Relaxed structures: ZrSi2

In ZrSi2, one Si atom in 20 (next to 4 Si and 4 Zr) was replaced by Li, Pt or Au. All runs used one cell of 30 atoms, in which the atoms and the lattice relaxed.

ZrSi2 (C2/c), relaxed in rMS-RPBEl (VASP):
{"group": "C2/c", "cell": {"a": 3.704, "b": 14.747, "c": 3.672, "beta": 90.09}, "sites": [["Si", "4e", 0, 0.2505, 0.25], ["Si", "4e", 0, 0.4465, 0.75], ["Zr", "4e", 0, 0.1053, 0.75]]}

Li substituting for Si (next to 4 Si and 4 Zr) in ZrSi2 (C2/c), 1 in 20, relaxed in r2SCAN (our DFT code):
30
Lattice="3.7117 0 7.3512 -7.4272 0 3.6776 -1.8558 -7.3759 -3.6756" pbc="T T T"
Si -3.713 -6.593 -0.918
Si -1.857 -3.686 -0.914
Zr -5.504 -5.86 0.921
Zr -1.864 -5.83 0.931
Si -3.698 -3.691 0.895
Si 0.028 -3.692 0.938
Si -1.87 -0.753 0.93
Si -0.006 -6.646 2.729
Si -7.425 -6.551 2.75
Si -3.709 -6.646 2.786
Si -5.557 -3.691 2.753
Si -1.857 -3.689 2.757
Zr -7.426 -1.505 2.832
Zr -3.712 -1.539 2.762
Zr -0.002 -1.539 2.753
Zr 1.789 -5.86 4.593
Zr -5.571 -5.842 4.596
Zr -1.85 -5.83 4.584
Si -3.742 -3.692 4.577
Si -0.017 -3.691 4.62
Si -1.844 -0.753 4.585
Si 1.908 -0.846 4.578
Si -5.571 -0.727 4.596
Si -3.716 -6.551 6.442
Si -5.585 -3.691 6.439
Si -1.857 -3.686 6.429
Zr -3.716 -1.505 6.36
Zr -0.001 -1.54 6.433
Li -3.715 -3.668 8.272
Si -1.911 -0.846 8.288

Li substituting for Si (next to 4 Si and 4 Zr) in ZrSi2 (C2/c), 1 in 20, relaxed in PBEsol (our DFT code):
30
Lattice="3.6967 0 7.3336 -7.3962 0 3.6682 -1.8484 -7.2228 -3.6668" pbc="T T T"
Si -3.698 -6.419 -0.916
Si -1.839 -3.612 -0.922
Zr -5.488 -5.753 0.918
Zr -1.856 -5.726 0.927
Si -3.684 -3.611 0.894
Si 0.027 -3.613 0.933
Si -1.861 -0.774 0.927
Si -0.004 -6.472 2.724
Si -7.396 -6.376 2.743
Si -5.543 -3.617 2.738
Zr -0.001 -1.49 2.749
Si -3.694 -6.472 2.777
Si -1.849 -3.614 2.751
Zr -7.394 -1.461 2.815
Zr -3.697 -1.49 2.752
Zr 1.789 -5.753 4.583
Zr -5.547 -5.736 4.585
Zr -1.843 -5.726 4.574
Si -3.725 -3.613 4.568
Si -0.015 -3.611 4.607
Si 1.897 -0.867 4.57
Si -1.837 -0.774 4.574
Si -5.547 -0.748 4.585
Si -3.699 -6.376 6.426
Si -5.552 -3.617 6.432
Si -1.86 -3.612 6.423
Zr -3.701 -1.461 6.355
Zr -0.001 -1.492 6.417
Li -3.699 -3.59 8.251
Si -1.899 -0.867 8.265

Li substituting for Si (next to 4 Si and 4 Zr) in ZrSi2 (C2/c), 1 in 20, relaxed in rMS-RPBEl (VASP):
30
Lattice="3.7259 0 7.3707 -7.4554 0 3.6872 -1.8629 -7.3131 -3.6853" pbc="T T T"
Si -3.727 -6.505 -0.921
Si -1.864 -3.653 -0.92
Zr -5.527 -5.817 0.923
Zr -1.87 -5.791 0.933
Si -3.706 -3.658 0.894
Si 0.031 -3.662 0.945
Si -1.876 -0.773 0.933
Si -0.004 -6.564 2.737
Si -3.725 -6.564 2.792
Si -7.454 -6.466 2.757
Si -5.58 -3.66 2.759
Si -1.864 -3.657 2.765
Zr -7.453 -1.485 2.835
Zr -3.726 -1.516 2.767
Zr -0.002 -1.516 2.763
Zr -5.592 -5.804 4.608
Zr -1.858 -5.791 4.597
Zr 1.798 -5.817 4.606
Si -3.76 -3.662 4.585
Si -0.022 -3.658 4.635
Si 1.915 -0.872 4.593
Si -1.852 -0.773 4.596
Si -5.592 -0.748 4.608
Si -1.865 -3.653 6.449
Zr -3.731 -1.485 6.381
Zr -0.001 -1.515 6.45
Si -3.73 -6.466 6.46
Si -5.604 -3.66 6.457
Li -3.729 -3.634 8.294
Si -1.917 -0.872 8.307

Li substituting for Si (next to 4 Si and 4 Zr) in ZrSi2 (C2/c), 1 in 20, relaxed in HSE06 (our DFT code):
30
Lattice="3.7053 0 7.329 -7.4149 0 3.6667 -1.8526 -7.3152 -3.6645" pbc="T T T"
Si -3.707 -6.517 -0.915
Si -1.848 -3.656 -0.916
Zr -5.497 -5.814 0.918
Zr -1.86 -5.786 0.928
Si -3.689 -3.661 0.89
Si 0.03 -3.662 0.938
Si -1.867 -0.764 0.928
Si -0.004 -6.574 2.722
Si -7.413 -6.477 2.742
Si -5.553 -3.661 2.739
Si -1.854 -3.659 2.749
Zr -0.002 -1.521 2.745
Si -3.704 -6.574 2.776
Zr -7.413 -1.489 2.82
Zr -3.706 -1.521 2.753
Zr -5.562 -5.799 4.582
Zr -1.848 -5.786 4.57
Zr 1.789 -5.814 4.58
Si -3.738 -3.662 4.56
Si -0.019 -3.661 4.608
Si 1.905 -0.862 4.567
Si -1.842 -0.764 4.57
Si -5.562 -0.739 4.582
Zr -3.711 -1.489 6.344
Si -3.711 -6.477 6.423
Si -5.57 -3.661 6.426
Si -1.86 -3.656 6.415
Zr -0.001 -1.523 6.414
Li -3.709 -3.637 8.247
Si -1.908 -0.862 8.261

Pt substituting for Si (next to 4 Si and 4 Zr) in ZrSi2 (C2/c), 1 in 20, relaxed in r2SCAN (our DFT code):
30
Lattice="3.7016 0 7.3366 -7.4032 0 3.6683 -1.8508 -7.4292 -3.6683" pbc="T T T"
Si -1.805 -3.712 -0.953
Si -3.702 -6.663 -0.917
Zr -5.506 -5.883 0.912
Zr -1.853 -5.867 0.926
Si -3.686 -3.722 0.901
Si 0.018 -3.716 0.936
Si -1.868 -0.769 0.923
Si -0.006 -6.688 2.739
Si -5.583 -3.714 2.702
Zr -0.004 -1.556 2.747
Si -3.696 -6.688 2.764
Si -7.402 -6.622 2.752
Si -1.851 -3.714 2.751
Zr -3.698 -1.556 2.755
Zr -7.404 -1.53 2.804
Zr -5.552 -5.873 4.585
Zr -1.848 -5.867 4.577
Zr 1.805 -5.883 4.59
Si -3.72 -3.716 4.566
Si -0.016 -3.722 4.601
Si -1.834 -0.769 4.579
Si 1.878 -0.815 4.576
Si -5.552 -0.725 4.585
Si -3.703 -6.622 6.419
Zr 0 -1.568 6.42
Zr -3.7 -1.53 6.367
Si -5.521 -3.714 6.468
Si -1.896 -3.712 6.456
Pt -3.702 -3.704 8.254
Si -1.878 -0.815 8.263

Pt substituting for Si (next to 4 Si and 4 Zr) in ZrSi2 (C2/c), 1 in 20, relaxed in PBEsol (our DFT code):
30
Lattice="3.6888 0 7.3224 -7.3796 0 3.6622 -1.8444 -7.272 -3.6612" pbc="T T T"
Si -1.798 -3.637 -0.955
Si -3.689 -6.483 -0.915
Zr -5.49 -5.778 0.912
Zr -1.847 -5.76 0.923
Si -3.675 -3.641 0.899
Si 0.02 -3.636 0.934
Si -1.864 -0.788 0.924
Si -0.007 -6.513 2.732
Si -7.38 -6.439 2.746
Si -5.569 -3.639 2.696
Si -1.845 -3.638 2.746
Zr -3.688 -1.508 2.748
Zr -0.002 -1.508 2.744
Si -3.683 -6.513 2.76
Zr -7.381 -1.479 2.801
Zr -5.535 -5.767 4.577
Zr -1.843 -5.76 4.569
Zr 1.8 -5.778 4.581
Si -3.71 -3.636 4.558
Si -0.015 -3.641 4.594
Si -1.826 -0.788 4.568
Si 1.875 -0.843 4.567
Si -5.535 -0.742 4.577
Si -3.69 -6.439 6.409
Si -1.892 -3.637 6.448
Zr -3.689 -1.479 6.353
Zr -0.001 -1.516 6.407
Si -5.501 -3.639 6.459
Pt -3.69 -3.611 8.239
Si -1.876 -0.843 8.248

Pt substituting for Si (next to 4 Si and 4 Zr) in ZrSi2 (C2/c), 1 in 20, relaxed in rMS-RPBEl (VASP):
30
Lattice="3.7158 0 7.3533 -7.4332 0 3.6774 -1.8579 -7.3569 -3.6766" pbc="T T T"
Si -1.806 -3.676 -0.964
Si -3.716 -6.567 -0.919
Zr -5.531 -5.839 0.916
Zr -1.861 -5.82 0.927
Si -3.703 -3.688 0.903
Si 0.019 -3.68 0.935
Si -1.876 -0.789 0.928
Si -0.007 -6.599 2.742
Si -5.613 -3.678 2.702
Si -3.71 -6.599 2.773
Si -7.433 -6.519 2.758
Si -1.858 -3.677 2.758
Zr -7.434 -1.502 2.811
Zr -3.715 -1.533 2.76
Zr -0.002 -1.533 2.756
Zr -5.575 -5.826 4.596
Zr -1.856 -5.82 4.589
Zr 1.814 -5.839 4.6
Si -3.736 -3.68 4.58
Si -0.014 -3.688 4.612
Si -1.841 -0.789 4.588
Si 1.888 -0.848 4.586
Si -5.575 -0.737 4.596
Si -3.717 -6.519 6.435
Zr -3.716 -1.502 6.382
Zr -0.001 -1.543 6.434
Si -5.538 -3.678 6.491
Si -1.911 -3.676 6.479
Pt -3.717 -3.661 8.273
Si -1.889 -0.848 8.283

Pt substituting for Si (next to 4 Si and 4 Zr) in ZrSi2 (C2/c), 1 in 20, relaxed in HSE06 (our DFT code):
30
Lattice="3.6979 0 7.3181 -7.3976 0 3.6599 -1.849 -7.3607 -3.6591" pbc="T T T"
Si -1.801 -3.678 -0.954
Si -3.699 -6.582 -0.914
Zr -5.499 -5.836 0.91
Zr -1.853 -5.818 0.924
Si -3.682 -3.689 0.897
Si 0.021 -3.681 0.936
Si -1.868 -0.78 0.923
Si -0.006 -6.612 2.73
Si -7.396 -6.535 2.745
Si -5.58 -3.681 2.693
Si -1.85 -3.68 2.745
Zr -3.696 -1.536 2.748
Zr -0.003 -1.536 2.741
Si -3.693 -6.612 2.759
Zr -7.398 -1.506 2.803
Zr -5.548 -5.825 4.575
Zr -1.847 -5.818 4.565
Zr 1.8 -5.836 4.579
Si -3.72 -3.681 4.553
Si -0.017 -3.689 4.592
Si -1.831 -0.78 4.566
Si 1.88 -0.837 4.564
Si -5.548 -0.729 4.575
Zr -3.699 -1.506 6.346
Si -3.701 -6.535 6.404
Si -1.899 -3.678 6.443
Zr -0.001 -1.549 6.404
Si -5.516 -3.681 6.457
Pt -3.699 -3.664 8.234
Si -1.881 -0.837 8.243

Au substituting for Si (next to 4 Si and 4 Zr) in ZrSi2 (C2/c), 1 in 20, relaxed in r2SCAN (our DFT code):
30
Lattice="3.7023 0 7.3438 -7.4079 0 3.6736 -1.8512 -7.4469 -3.6719" pbc="T T T"
Si -3.703 -6.681 -0.917
Si -1.846 -3.721 -0.92
Zr -5.494 -5.918 0.92
Zr -1.858 -5.878 0.926
Si -3.698 -3.734 0.908
Si 0.011 -3.721 0.927
Si -1.869 -0.765 0.925
Si -0.011 -6.703 2.737
Si -5.551 -3.722 2.746
Zr -0.002 -1.566 2.75
Si -3.693 -6.703 2.772
Si -7.407 -6.641 2.753
Si -1.852 -3.724 2.755
Zr -3.702 -1.566 2.76
Zr -7.411 -1.515 2.821
Zr -5.556 -5.883 4.591
Zr -1.847 -5.878 4.583
Zr 1.789 -5.918 4.589
Si -3.715 -3.721 4.582
Si -0.007 -3.734 4.601
Si -1.836 -0.765 4.584
Si 1.882 -0.813 4.578
Si -5.556 -0.728 4.591
Si -3.706 -6.641 6.429
Si -5.562 -3.722 6.437
Si -1.858 -3.721 6.429
Zr -0.001 -1.57 6.426
Zr -3.702 -1.515 6.362
Au -3.705 -3.723 8.263
Si -1.884 -0.813 8.275

Au substituting for Si (next to 4 Si and 4 Zr) in ZrSi2 (C2/c), 1 in 20, relaxed in PBEsol (our DFT code):
30
Lattice="3.6876 0 7.329 -7.3801 0 3.667 -1.8438 -7.2936 -3.6645" pbc="T T T"
Si -3.689 -6.507 -0.915
Si -1.836 -3.647 -0.922
Zr -5.477 -5.811 0.918
Zr -1.85 -5.774 0.923
Si -3.685 -3.654 0.907
Si 0.01 -3.644 0.923
Si -1.864 -0.785 0.925
Si -7.381 -6.465 2.748
Si -0.011 -6.532 2.732
Si -1.846 -3.65 2.749
Si -5.535 -3.65 2.74
Zr -0.001 -1.518 2.745
Si -3.68 -6.532 2.766
Zr -7.382 -1.469 2.812
Zr -3.69 -1.518 2.753
Zr -5.536 -5.778 4.583
Zr -1.841 -5.774 4.576
Zr 1.786 -5.811 4.581
Si -0.006 -3.654 4.591
Si -3.701 -3.644 4.575
Si -1.827 -0.785 4.573
Si 1.874 -0.834 4.57
Si -5.536 -0.745 4.583
Si -3.69 -6.465 6.418
Si -5.536 -3.65 6.426
Si -1.855 -3.647 6.421
Zr -3.689 -1.469 6.353
Zr -0.002 -1.522 6.414
Au -3.692 -3.639 8.247
Si -1.878 -0.834 8.258

Au substituting for Si (next to 4 Si and 4 Zr) in ZrSi2 (C2/c), 1 in 20, relaxed in rMS-RPBEl (VASP):
30
Lattice="3.7144 0 7.3589 -7.4331 0 3.6817 -1.8572 -7.3825 -3.6795" pbc="T T T"
Si -3.716 -6.594 -0.919
Si -1.846 -3.688 -0.928
Zr -5.516 -5.874 0.922
Zr -1.864 -5.836 0.927
Si -3.711 -3.703 0.91
Si 0.011 -3.691 0.926
Si -1.876 -0.785 0.929
Si -0.011 -6.621 2.742
Si -5.576 -3.69 2.747
Si -7.433 -6.551 2.759
Si -3.706 -6.621 2.778
Si -1.859 -3.691 2.76
Zr -7.435 -1.495 2.823
Zr -3.716 -1.544 2.764
Zr -0.001 -1.544 2.756
Zr 1.799 -5.874 4.599
Zr -5.575 -5.841 4.601
Zr -1.853 -5.836 4.594
Si -3.729 -3.691 4.594
Si -0.006 -3.703 4.611
Si -1.842 -0.785 4.592
Si 1.888 -0.839 4.588
Si -5.575 -0.742 4.601
Si -3.717 -6.551 6.443
Si -1.871 -3.688 6.449
Zr -3.716 -1.495 6.379
Zr -0.002 -1.549 6.44
Si -5.575 -3.69 6.456
Au -3.718 -3.689 8.281
Si -1.891 -0.839 8.291

Au substituting for Si (next to 4 Si and 4 Zr) in ZrSi2 (C2/c), 1 in 20, relaxed in HSE06 (our DFT code):
30
Lattice="3.698 0 7.3242 -7.3995 0 3.6639 -1.849 -7.3846 -3.6621" pbc="T T T"
Si -3.699 -6.605 -0.915
Si -1.843 -3.69 -0.918
Zr -5.486 -5.873 0.917
Zr -1.856 -5.834 0.923
Si -3.693 -3.704 0.905
Si 0.012 -3.691 0.925
Si -1.868 -0.776 0.924
Si -7.399 -6.562 2.745
Si -0.012 -6.631 2.729
Si -5.545 -3.692 2.737
Si -1.85 -3.693 2.747
Zr -0.002 -1.548 2.742
Si -3.689 -6.631 2.765
Zr -7.402 -1.496 2.816
Zr -3.699 -1.548 2.752
Zr 1.785 -5.873 4.577
Zr -5.55 -5.839 4.579
Zr -1.844 -5.834 4.571
Si -3.713 -3.691 4.569
Si -0.008 -3.704 4.59
Si -1.833 -0.776 4.57
Si 1.882 -0.831 4.567
Si -5.55 -0.735 4.579
Zr -3.698 -1.496 6.342
Si -3.701 -6.562 6.413
Si -5.555 -3.692 6.421
Si -1.858 -3.69 6.412
Zr -0.001 -1.553 6.409
Au -3.701 -3.69 8.241
Si -1.885 -0.831 8.252
